Relaxed structures: Ti2CGe

In Ti2CGe, every Ti atom was replaced by Be, Cr or Ga. Each began in the structure of Ti2CGe, and the atoms and the lattice relaxed within its symmetry.

Cr2CGe (P63/mmc), spin-polarized, relaxed in PBE (VASP):
{"group": "P6_3/mmc", "cell": {"a": 2.934, "c": 12.026}, "sites": [["C", "2a", 0, 0, 0], ["Cr", "4f", "1/3", "2/3", 0.0851], ["Ge", "2d", "1/3", "2/3", 0.75]]}

Cr2CGe (P63/mmc), held on the lattice of Ti2CGe, spin-polarized, relaxed in PBE (VASP):
{"group": "P6_3/mmc", "cell": {"a": 3.091, "c": 12.996}, "sites": [["C", "2a", 0, 0, 0], ["Cr", "4f", "1/3", "2/3", 0.0755], ["Ge", "2d", "1/3", "2/3", 0.75]]}
